Computed properties of Ba2Ni4In3Ga (P-4m2)

This crystal was built from Ba2Pt4In3Ga (P-4m2) by replacing Pt by Ni.

Structure relaxed by PBEsol in the program VASP. Relaxed separately: the machine-learned potential PET-OMat-S.

Computing times, on virtual CPUs of a shared Intel Xeon server
Method | k-points | One run
PBEsol (VASP) | 7×7×3 | 2.7 min on 2 CPUs
PET-OMat-S | n/a | under 1 s on 1 CPU
One run is the wall time to compute the 10-atom cell from scratch, at fixed geometry with those k-points, plus any analysis of its bands, orbitals and charges, which differs between methods.

A machine-learned potential finds that this structure, once disturbed, distorts and gains at least 16 meV per atom. In a related crystal, the density of states at E_F still moved on a denser k-mesh. The properties listed below are for a state with no moment on Ni. The density of states is a broadened average over interpolated bands, and can be 20% or more from the value at the Fermi level itself.

Formation energy (eV/atom): PBEsol gives −0.193, PET-OMat-S gives −0.185
Volume per atom (Å³): PBEsol gives 20.97, PET-OMat-S gives 22.22
Density of states at E_F (states/eV per atom): PBEsol gives 0.80

It has no band gap in PBEsol.

At 0 K, PET-OMat-S finds it unstable, with imaginary vibration at the zone centre (down to 32i cm⁻¹).

data_Ba2Ni4In3Ga
_symmetry_space_group_name_H-M 'P-4m2'
_symmetry_Int_Tables_number 115
_cell_length_a 4.558
_cell_length_b 4.558
_cell_length_c 10.093
_cell_angle_alpha 90
_cell_angle_beta 90
_cell_angle_gamma 90
loop_
_atom_site_label
_atom_site_fract_x
_atom_site_fract_y
_atom_site_fract_z
Ga1 0 0 0.5
In1 0.5 0.5 0.5
In2 0.5 0 0.1198
Ba1 0 0.5 0.2412
Ni1 0 0 0
Ni2 0.5 0.5 0
Ni3 0.5 0 0.3841